Relaxed structures: Ta4NbN5

In Ta4NbN5, one Ta atom in 12 (site 3 of 4) was replaced by V or Hf. All runs used one cell of 30 atoms, in which the atoms and the lattice relaxed.

Ta4NbN5 (Cm), relaxed in r2SCAN:
{"group": "Cm", "cell": {"a": 12.606, "b": 2.94, "c": 5.851, "beta": 95.7}, "sites": [["N", "2a", 0.067, 0, 0.2639], ["N", "2a", 0.1676, 0.5, 0.6681], ["N", "2a", 0.2666, 0, 0.0668], ["N", "2a", 0.3654, 0.5, 0.4656], ["N", "2a", 0.4668, 0, 0.869], ["Nb", "2a", 0.4998, 0, 0.4991], ["Ta", "2a", 0.1001, 0, 0.8997], ["Ta", "2a", 0.1996, 0.5, 0.3001], ["Ta", "2a", 0.3004, 0, 0.7], ["Ta", "2a", 0.4001, 0.5, 0.1011]]}

Ta4NbN5 (Cm), relaxed in PBEsol:
{"group": "Cm", "cell": {"a": 12.543, "b": 2.926, "c": 5.823, "beta": 95.68}, "sites": [["N", "2a", 0.0668, 0, 0.2644], ["N", "2a", 0.1674, 0.5, 0.6678], ["N", "2a", 0.2666, 0, 0.0668], ["N", "2a", 0.3656, 0.5, 0.4658], ["N", "2a", 0.4668, 0, 0.8686], ["Nb", "2a", 0.4998, 0, 0.4992], ["Ta", "2a", 0.1001, 0, 0.8995], ["Ta", "2a", 0.1996, 0.5, 0.3001], ["Ta", "2a", 0.3004, 0, 0.7], ["Ta", "2a", 0.4001, 0.5, 0.1011]]}

Ta4NbN5 (Cm), relaxed in r2SCAN+SOC:
{"group": "Cm", "cell": {"a": 12.602, "b": 2.939, "c": 5.849, "beta": 95.69}, "sites": [["N", "2a", 0.067, 0, 0.2639], ["N", "2a", 0.1675, 0.5, 0.6681], ["N", "2a", 0.2667, 0, 0.0668], ["N", "2a", 0.3654, 0.5, 0.4656], ["N", "2a", 0.4668, 0, 0.869], ["Nb", "2a", 0.4998, 0, 0.4991], ["Ta", "2a", 0.1001, 0, 0.8997], ["Ta", "2a", 0.1996, 0.5, 0.3001], ["Ta", "2a", 0.3004, 0, 0.7], ["Ta", "2a", 0.4001, 0.5, 0.101]]}

V substituting for Ta (site 3 of 4) in Ta4NbN5 (Cm), 1 in 12, relaxed in r2SCAN:
30
Lattice="-0.5796 2.9293 5.7994 -6.2728 4.3941 -0.0095 -6.2728 -4.3941 -0.0093" pbc="T T T"
Ta -7.588 -1.464 0.569
Ta -1.313 0.001 0.58
Ta -7.618 1.464 0.583
N -5.915 -2.929 0.751
N -5.935 -0.001 0.753
N -5.935 2.93 0.753
Ta -3.94 -0.018 1.74
V -10.213 1.464 1.725
Ta -3.941 2.947 1.74
N -8.585 0.007 1.916
N -2.292 1.465 1.922
N -8.585 2.922 1.916
Nb -6.559 -0.001 2.896
Nb -12.804 1.464 2.875
Nb -6.561 2.93 2.896
N -4.881 -1.471 3.085
N -4.89 1.465 3.091
N -4.881 4.401 3.083
Ta -9.19 0.003 4.027
Ta -9.192 2.927 4.03
Ta -2.907 1.464 4.054
N -7.533 -1.466 4.255
N -7.54 1.465 4.256
N -7.541 4.395 4.261
Ta -5.534 1.449 5.219
Ta -11.806 2.944 5.207
Ta -5.543 4.395 5.208
N -10.161 1.468 5.396
N -3.886 2.928 5.408
N -10.168 4.392 5.407

V substituting for Ta (site 3 of 4) in Ta4NbN5 (Cm), 1 in 12, relaxed in PBEsol:
30
Lattice="-0.5761 2.9154 5.7714 -6.2413 4.3735 -0.0102 -6.2412 -4.3734 -0.0098" pbc="T T T"
Ta -7.549 -1.457 0.568
Ta -1.306 0 0.578
Ta -7.577 1.457 0.579
N -5.881 -2.916 0.754
N -5.906 0 0.75
N -5.906 2.915 0.75
Ta -3.921 -0.018 1.73
V -10.162 1.457 1.716
Ta -3.921 2.934 1.73
N -8.543 0.012 1.905
N -2.28 1.458 1.914
N -8.544 2.904 1.905
Nb -6.526 -0.001 2.881
Nb -12.742 1.457 2.86
Nb -6.528 2.917 2.88
N -4.859 -1.47 3.066
N -4.869 1.458 3.075
N -4.859 4.385 3.063
Ta -9.143 0.005 4.007
Ta -2.893 1.457 4.034
Ta -9.145 2.911 4.01
N -7.493 -1.459 4.231
N -7.498 1.458 4.233
N -7.501 4.374 4.236
Ta -5.506 1.443 5.193
Ta -11.746 2.929 5.18
Ta -5.514 4.374 5.181
N -10.109 1.46 5.369
N -3.866 2.915 5.381
N -10.116 4.371 5.386

V substituting for Ta (site 3 of 4) in Ta4NbN5 (Cm), 1 in 12, relaxed in r2SCAN+SOC:
30
Lattice="-0.579 2.9284 5.798 -6.2707 4.3927 -0.0099 -6.2707 -4.3926 -0.0098" pbc="T T T"
Ta -7.586 -1.464 0.568
Ta -1.313 0 0.579
Ta -7.615 1.463 0.582
N -5.913 -2.928 0.75
N -5.933 -0.001 0.752
N -5.933 2.929 0.752
Ta -3.938 -0.018 1.739
V -10.209 1.464 1.724
Ta -3.939 2.946 1.739
N -8.582 0.007 1.914
N -2.291 1.464 1.922
N -8.582 2.921 1.915
Nb -6.557 -0.001 2.894
Nb -12.799 1.464 2.873
Nb -6.559 2.929 2.894
N -4.879 -1.471 3.084
N -4.889 1.464 3.091
N -4.879 4.399 3.082
Ta -9.187 0.004 4.025
Ta -9.188 2.926 4.028
Ta -2.906 1.464 4.053
N -7.531 -1.465 4.253
N -7.537 1.464 4.254
N -7.538 4.393 4.259
Ta -5.532 1.449 5.217
Ta -11.802 2.943 5.205
Ta -5.54 4.393 5.207
N -10.157 1.468 5.394
N -3.885 2.927 5.406
N -10.165 4.391 5.406

Hf substituting for Ta (site 3 of 4) in Ta4NbN5 (Cm), 1 in 12, relaxed in r2SCAN:
30
Lattice="-0.5815 2.9478 5.8371 -6.309 4.4216 -0.011 -6.3093 -4.422 -0.0109" pbc="T T T"
Ta -7.631 -1.477 0.573
Ta -1.321 0.002 0.586
Ta -7.627 1.474 0.572
N -5.998 -2.948 0.745
N -5.965 0 0.754
N -5.965 2.948 0.755
Ta -3.966 0.008 1.742
Hf -10.276 1.474 1.734
Ta -3.964 2.938 1.744
N -8.591 -0.018 1.922
N -2.306 1.474 1.932
N -8.59 2.966 1.921
Nb -6.597 -0.002 2.915
Nb -6.598 2.95 2.913
Nb -6.6 5.895 2.915
N -4.94 -1.457 3.127
N -4.922 1.476 3.11
N -4.938 4.403 3.132
Ta -9.232 -0.005 4.077
Ta -2.926 1.471 4.079
Ta -9.232 2.954 4.077
N -7.583 -1.477 4.286
N -7.586 1.476 4.283
N -7.58 4.423 4.288
Ta -5.575 1.478 5.231
Ta -11.885 2.945 5.217
Ta -5.571 4.419 5.237
N -10.216 1.471 5.431
N -3.908 2.946 5.444
N -10.201 4.426 5.406

Hf substituting for Ta (site 3 of 4) in Ta4NbN5 (Cm), 1 in 12, relaxed in PBEsol:
30
Lattice="-0.5772 2.9337 5.8082 -6.2757 4.4009 -0.0124 -6.2759 -4.4012 -0.012" pbc="T T T"
Ta -7.59 -1.47 0.569
Ta -1.313 0.002 0.583
Ta -7.587 1.468 0.569
N -5.966 -2.934 0.74
N -5.934 0 0.751
N -5.934 2.935 0.752
Ta -3.944 0.008 1.734
Hf -10.221 1.467 1.723
Ta -3.943 2.925 1.736
N -8.544 -0.019 1.913
N -2.292 1.467 1.923
N -8.543 2.953 1.913
Nb -6.562 -0.002 2.898
Nb -6.563 2.936 2.897
Nb -6.564 5.868 2.898
N -4.915 -1.449 3.11
N -4.899 1.469 3.094
N -4.913 4.381 3.115
Ta -9.183 -0.006 4.054
Ta -2.91 1.464 4.058
Ta -9.182 2.94 4.053
N -7.54 -1.47 4.26
N -7.543 1.469 4.257
N -7.537 4.402 4.262
Ta -5.545 1.47 5.204
Ta -11.821 2.932 5.19
Ta -5.541 4.398 5.211
N -10.16 1.464 5.402
N -3.885 2.932 5.417
N -10.147 4.405 5.376

Hf substituting for Ta (site 3 of 4) in Ta4NbN5 (Cm), 1 in 12, relaxed in r2SCAN+SOC:
30
Lattice="-0.5809 2.9465 5.8351 -6.3065 4.4199 -0.0115 -6.3067 -4.4203 -0.0111" pbc="T T T"
Ta -7.628 -1.476 0.572
Ta -1.32 0.002 0.585
Ta -7.624 1.474 0.571
N -5.995 -2.947 0.744
N -5.963 0 0.753
N -5.963 2.947 0.754
Ta -3.964 0.009 1.742
Hf -10.271 1.474 1.733
Ta -3.962 2.937 1.743
N -8.587 -0.018 1.92
N -2.305 1.473 1.93
N -8.587 2.964 1.92
Nb -6.595 -0.002 2.913
Nb -6.595 2.949 2.911
Nb -6.597 5.893 2.913
N -4.938 -1.457 3.126
N -4.92 1.476 3.109
N -4.935 4.401 3.131
Ta -9.228 -0.006 4.075
Ta -2.925 1.47 4.078
Ta -9.228 2.953 4.075
N -7.579 -1.477 4.284
N -7.582 1.475 4.281
N -7.577 4.421 4.286
Ta -5.573 1.477 5.229
Ta -11.879 2.944 5.215
Ta -5.568 4.417 5.236
N -10.211 1.47 5.429
N -3.906 2.945 5.442
N -10.197 4.424 5.404
